Relaxed structures: MgAg2GeSe4

A uniaxial stress strained MgAg2GeSe4 along [100]. Positive strain is tensile. The atoms and the rest of the lattice relaxed, so that the only stress is the imposed one.

MgAg2GeSe4 (I-4), relaxed in LDA (VASP):
{"group": "I-4", "cell": {"a": 5.854, "c": 11.415}, "sites": [["Ag", "2a", 0, 0, 0], ["Ag", "2d", 0, 0.5, 0.75], ["Ge", "2c", 0, 0.5, 0.25], ["Mg", "2b", 0, 0, 0.5], ["Se", "8g", 0.2339, 0.2647, 0.3701]]}

MgAg2GeSe4 (I-4), relaxed in vdW-DF3-opt1 (Quantum ESPRESSO):
{"group": "I-4", "cell": {"a": 5.946, "c": 11.4}, "sites": [["Ag", "2a", 0, 0, 0], ["Ag", "2d", 0, 0.5, 0.75], ["Ge", "2c", 0, 0.5, 0.25], ["Mg", "2b", 0, 0, 0.5], ["Se", "8g", 0.2293, 0.2651, 0.3703]]}

MgAg2GeSe4 (I-4), relaxed in B1WC (VASP):
{"group": "I-4", "cell": {"a": 5.935, "c": 11.38}, "sites": [["Ag", "2a", 0, 0, 0], ["Ag", "2d", 0, 0.5, 0.75], ["Ge", "2c", 0, 0.5, 0.25], ["Mg", "2b", 0, 0, 0.5], ["Se", "8g", 0.2276, 0.2668, 0.3695]]}

MgAg2GeSe4 (I-4), -0.8% uniaxial strain along [100], relaxed in HSE06 (our DFT code):
{"group": "C2", "cell": {"a": 8.523, "b": 11.465, "c": 5.995, "beta": 134.69}, "sites": [["Ag", "2a", 0, 0.0009, 0], ["Ag", "2b", 0, 0.2498, 0.5], ["Ge", "2b", 0, 0.7501, 0.5], ["Mg", "2a", 0, 0.4992, 0], ["Se", "4c", 0.2217, 0.6306, 0.9545], ["Se", "4c", 0.2319, 0.8694, 0.509]]}

MgAg2GeSe4 (I-4), -0.8% uniaxial strain along [100], relaxed in PBEsol (our DFT code):
{"group": "C2", "cell": {"a": 8.362, "b": 11.521, "c": 5.88, "beta": 134.66}, "sites": [["Ag", "2a", 0, 0.001, 0], ["Ag", "2b", 0, 0.25, 0.5], ["Ge", "2b", 0, 0.7499, 0.5], ["Mg", "2a", 0, 0.499, 0], ["Se", "4c", 0.2315, 0.6303, 0.9665], ["Se", "4c", 0.2336, 0.8697, 0.5007]]}

MgAg2GeSe4 (I-4), -0.8% uniaxial strain along [100], relaxed in r2SCAN (our DFT code):
{"group": "C2", "cell": {"a": 8.502, "b": 11.424, "c": 5.979, "beta": 134.68}, "sites": [["Ag", "2a", 0, 0.0013, 0], ["Ag", "2b", 0, 0.2499, 0.5], ["Ge", "2b", 0, 0.75, 0.5], ["Mg", "2a", 0, 0.499, 0], ["Se", "4c", 0.2236, 0.6302, 0.9574], ["Se", "4c", 0.2324, 0.8697, 0.5074]]}

MgAg2GeSe4 (I-4), -0.8% uniaxial strain along [100], relaxed in r2SCAN+D3(BJ)-ATM (our DFT code):
{"group": "C2", "cell": {"a": 8.468, "b": 11.366, "c": 5.955, "beta": 134.68}, "sites": [["Ag", "2a", 0, 0.0013, 0], ["Ag", "2b", 0, 0.2498, 0.5], ["Ge", "2b", 0, 0.75, 0.5], ["Mg", "2a", 0, 0.499, 0], ["Se", "4c", 0.224, 0.63, 0.9583], ["Se", "4c", 0.233, 0.8699, 0.5075]]}

MgAg2GeSe4 (I-4), -0.8% uniaxial strain along [100], relaxed in B1WC (VASP):
{"group": "C2", "cell": {"a": 8.373, "b": 11.419, "c": 5.888, "beta": 134.67}, "sites": [["Ag", "2a", 0, 0.0012, 0], ["Ag", "2b", 0, 0.2499, 0.5], ["Ge", "2b", 0, 0.75, 0.5], ["Mg", "2a", 0, 0.499, 0], ["Se", "4c", 0.227, 0.6305, 0.961], ["Se", "4c", 0.2326, 0.8694, 0.5041]]}

MgAg2GeSe4 (I-4), -0.8% uniaxial strain along [100], relaxed in LDA (CP2K):
{"group": "C2", "cell": {"a": 8.287, "b": 11.468, "c": 5.829, "beta": 134.68}, "sites": [["Ag", "2a", 0, 0.9997, 0], ["Ag", "2b", 0, 0.7501, 0.5], ["Ge", "2b", 0, 0.25, 0.5], ["Mg", "2a", 0, 0.5001, 0], ["Se", "4c", 0.2332, 0.131, 0.9672], ["Se", "4c", 0.2334, 0.3691, 0.4998]]}

MgAg2GeSe4 (I-4), +0.8% uniaxial strain along [100], relaxed in HSE06 (our DFT code):
{"group": "C2", "cell": {"a": 8.568, "b": 11.381, "c": 6.026, "beta": 134.69}, "sites": [["Ag", "2a", 0, 0.9988, 0], ["Ag", "2b", 0, 0.7501, 0.5], ["Ge", "2b", 0, 0.25, 0.5], ["Mg", "2a", 0, 0.501, 0], ["Se", "4c", 0.2213, 0.3696, 0.954], ["Se", "4c", 0.2314, 0.1304, 0.5088]]}

MgAg2GeSe4 (I-4), +0.8% uniaxial strain along [100], relaxed in PBEsol (our DFT code):
{"group": "C2", "cell": {"a": 8.401, "b": 11.44, "c": 5.908, "beta": 134.67}, "sites": [["Ag", "2a", 0, 0.9989, 0], ["Ag", "2b", 0, 0.7499, 0.5], ["Ge", "2b", 0, 0.2501, 0.5], ["Mg", "2a", 0, 0.501, 0], ["Se", "4c", 0.2312, 0.3699, 0.966], ["Se", "4c", 0.2333, 0.1302, 0.5007]]}

MgAg2GeSe4 (I-4), +0.8% uniaxial strain along [100], relaxed in r2SCAN (our DFT code):
{"group": "C2", "cell": {"a": 8.545, "b": 11.338, "c": 6.009, "beta": 134.69}, "sites": [["Ag", "2a", 0, 0.9988, 0], ["Ag", "2b", 0, 0.7502, 0.5], ["Ge", "2b", 0, 0.25, 0.5], ["Mg", "2a", 0, 0.501, 0], ["Se", "4c", 0.2233, 0.3699, 0.9568], ["Se", "4c", 0.2323, 0.1301, 0.5076]]}

MgAg2GeSe4 (I-4), +0.8% uniaxial strain along [100], relaxed in r2SCAN+D3(BJ)-ATM (our DFT code):
{"group": "C2", "cell": {"a": 8.51, "b": 11.281, "c": 5.984, "beta": 134.68}, "sites": [["Ag", "2a", 0, 0.9986, 0], ["Ag", "2b", 0, 0.7501, 0.5], ["Ge", "2b", 0, 0.25, 0.5], ["Mg", "2a", 0, 0.5011, 0], ["Se", "4c", 0.2237, 0.3701, 0.9578], ["Se", "4c", 0.2327, 0.13, 0.5075]]}

MgAg2GeSe4 (I-4), +0.8% uniaxial strain along [100], relaxed in B1WC (VASP):
{"group": "C2", "cell": {"a": 8.413, "b": 11.34, "c": 5.916, "beta": 134.67}, "sites": [["Ag", "2a", 0, 0.9988, 0], ["Ag", "2b", 0, 0.75, 0.5], ["Ge", "2b", 0, 0.25, 0.5], ["Mg", "2a", 0, 0.501, 0], ["Se", "4c", 0.2267, 0.3696, 0.9605], ["Se", "4c", 0.2323, 0.1304, 0.5041]]}

MgAg2GeSe4 (I-4), +0.8% uniaxial strain along [100], relaxed in LDA (CP2K):
{"group": "C2", "cell": {"a": 8.33, "b": 11.381, "c": 5.859, "beta": 134.68}, "sites": [["Ag", "2a", 0, 0.0005, 0], ["Ag", "2b", 0, 0.2499, 0.5], ["Ge", "2b", 0, 0.75, 0.5], ["Mg", "2a", 0, 0.4998, 0], ["Se", "4c", 0.2329, 0.8691, 0.9667], ["Se", "4c", 0.2331, 0.6308, 0.4996]]}

MgAg2GeSe4 (I-4), +1.6% uniaxial strain along [100], relaxed in HSE06 (our DFT code):
{"group": "C2", "cell": {"a": 8.59, "b": 11.338, "c": 6.009, "beta": 134.38}, "sites": [["Ag", "2a", 0, 0.9978, 0], ["Ag", "2b", 0, 0.7503, 0.5], ["Ge", "2b", 0, 0.25, 0.5], ["Mg", "2a", 0, 0.5018, 0], ["Se", "4c", 0.2204, 0.3697, 0.9535], ["Se", "4c", 0.2308, 0.1304, 0.5078]]}

MgAg2GeSe4 (I-4), +1.6% uniaxial strain along [100], relaxed in PBEsol (our DFT code):
{"group": "C2", "cell": {"a": 8.42, "b": 11.4, "c": 5.888, "beta": 134.33}, "sites": [["Ag", "2a", 0, 0.9978, 0], ["Ag", "2b", 0, 0.7499, 0.5], ["Ge", "2b", 0, 0.2502, 0.5], ["Mg", "2a", 0, 0.5021, 0], ["Se", "4c", 0.2304, 0.3699, 0.9659], ["Se", "4c", 0.2325, 0.1301, 0.4993]]}

MgAg2GeSe4 (I-4), +1.6% uniaxial strain along [100], relaxed in r2SCAN (our DFT code):
{"group": "C2", "cell": {"a": 8.567, "b": 11.295, "c": 5.992, "beta": 134.37}, "sites": [["Ag", "2a", 0, 0.9975, 0], ["Ag", "2b", 0, 0.7503, 0.5], ["Ge", "2b", 0, 0.25, 0.5], ["Mg", "2a", 0, 0.502, 0], ["Se", "4c", 0.2224, 0.37, 0.9564], ["Se", "4c", 0.2315, 0.1301, 0.5063]]}

MgAg2GeSe4 (I-4), +1.6% uniaxial strain along [100], relaxed in LDA (VASP):
{"group": "C2", "cell": {"a": 8.316, "b": 11.336, "c": 5.814, "beta": 134.33}, "sites": [["Ag", "2a", 0, 0.9977, 0], ["Ag", "2b", 0, 0.7498, 0.5], ["Ge", "2b", 0, 0.2502, 0.5], ["Mg", "2a", 0, 0.5021, 0], ["Se", "4c", 0.2323, 0.3702, 0.9691], ["Se", "4c", 0.2335, 0.1298, 0.4984]]}

MgAg2GeSe4 (I-4), +1.6% uniaxial strain along [100], relaxed in vdW-DF3-opt1 (Quantum ESPRESSO):
{"group": "C2", "cell": {"a": 8.447, "b": 11.318, "c": 5.905, "beta": 134.34}, "sites": [["Ag", "2a", 0, 0.9972, 0], ["Ag", "2b", 0, 0.75, 0.5], ["Ge", "2b", 0, 0.2501, 0.5], ["Mg", "2a", 0, 0.5024, 0], ["Se", "4c", 0.2274, 0.3705, 0.9638], ["Se", "4c", 0.233, 0.1297, 0.5023]]}

MgAg2GeSe4 (I-4), +1.6% uniaxial strain along [100], relaxed in r2SCAN+D3(BJ)-ATM (our DFT code):
{"group": "C2", "cell": {"a": 8.531, "b": 11.236, "c": 5.967, "beta": 134.37}, "sites": [["Ag", "2a", 0, 0.9973, 0], ["Ag", "2b", 0, 0.7503, 0.5], ["Ge", "2b", 0, 0.25, 0.5], ["Mg", "2a", 0, 0.5022, 0], ["Se", "4c", 0.2228, 0.3702, 0.9574], ["Se", "4c", 0.2319, 0.1299, 0.5061]]}

MgAg2GeSe4 (I-4), +1.6% uniaxial strain along [100], relaxed in B1WC (VASP):
{"group": "C2", "cell": {"a": 8.433, "b": 11.299, "c": 5.897, "beta": 134.35}, "sites": [["Ag", "2a", 0, 0.9976, 0], ["Ag", "2b", 0, 0.7501, 0.5], ["Ge", "2b", 0, 0.2501, 0.5], ["Mg", "2a", 0, 0.5021, 0], ["Se", "4c", 0.2258, 0.3697, 0.9602], ["Se", "4c", 0.2315, 0.1304, 0.5027]]}

MgAg2GeSe4 (I-4), +1.6% uniaxial strain along [100], other dimensions held, relaxed in HSE06 (our DFT code):
{"group": "C2", "cell": {"a": 8.615, "b": 11.424, "c": 6.043, "beta": 134.55}, "sites": [["Ag", "2a", 0, 0.0015, 0], ["Ag", "2b", 0, 0.2498, 0.5], ["Ge", "2b", 0, 0.75, 0.5], ["Mg", "2a", 0, 0.4988, 0], ["Se", "4c", 0.2204, 0.6305, 0.488], ["Se", "4c", 0.2307, 0.8694, 0.9529]]}

MgAg2GeSe4 (I-4), +1.6% uniaxial strain along [100], other dimensions held, relaxed in PBEsol (our DFT code):
{"group": "C2", "cell": {"a": 8.45, "b": 11.481, "c": 5.928, "beta": 134.55}, "sites": [["Ag", "2a", 0, 0.0015, 0], ["Ag", "2b", 0, 0.2501, 0.5], ["Ge", "2b", 0, 0.7499, 0.5], ["Mg", "2a", 0, 0.4986, 0], ["Se", "4c", 0.2307, 0.6302, 0.4961], ["Se", "4c", 0.2325, 0.8697, 0.9651]]}

MgAg2GeSe4 (I-4), +1.6% uniaxial strain along [100], other dimensions held, relaxed in r2SCAN (our DFT code):
{"group": "C2", "cell": {"a": 8.592, "b": 11.382, "c": 6.027, "beta": 134.55}, "sites": [["Ag", "2a", 0, 0.0017, 0], ["Ag", "2b", 0, 0.2499, 0.5], ["Ge", "2b", 0, 0.7499, 0.5], ["Mg", "2a", 0, 0.4986, 0], ["Se", "4c", 0.2225, 0.6302, 0.4892], ["Se", "4c", 0.2314, 0.8698, 0.9557]]}

MgAg2GeSe4 (I-4), +1.6% uniaxial strain along [100], other dimensions held, relaxed in r2SCAN+D3(BJ)-ATM (our DFT code):
{"group": "C2", "cell": {"a": 8.557, "b": 11.322, "c": 6.003, "beta": 134.55}, "sites": [["Ag", "2a", 0, 0.0018, 0], ["Ag", "2b", 0, 0.2498, 0.5], ["Ge", "2b", 0, 0.75, 0.5], ["Mg", "2a", 0, 0.4985, 0], ["Se", "4c", 0.2229, 0.63, 0.489], ["Se", "4c", 0.2319, 0.8699, 0.9569]]}

MgAg2GeSe4 (I-4), +1.6% uniaxial strain along [100], other dimensions held, relaxed in B1WC (VASP):
{"group": "C2", "cell": {"a": 8.461, "b": 11.379, "c": 5.935, "beta": 134.55}, "sites": [["Ag", "2a", 0, 0.0017, 0], ["Ag", "2b", 0, 0.25, 0.5], ["Ge", "2b", 0, 0.7499, 0.5], ["Mg", "2a", 0, 0.4986, 0], ["Se", "4c", 0.226, 0.6305, 0.4925], ["Se", "4c", 0.2315, 0.8694, 0.9594]]}

MgAg2GeSe4 (I-4), +1.6% uniaxial strain along [100], other dimensions held, relaxed in LDA (CP2K):
{"group": "C2", "cell": {"a": 8.376, "b": 11.424, "c": 5.876, "beta": 134.55}, "sites": [["Ag", "2a", 0, 0.0008, 0], ["Ag", "2b", 0, 0.2499, 0.5], ["Ge", "2b", 0, 0.75, 0.5], ["Mg", "2a", 0, 0.4995, 0], ["Se", "4c", 0.2322, 0.869, 0.9662], ["Se", "4c", 0.2328, 0.6309, 0.4996]]}
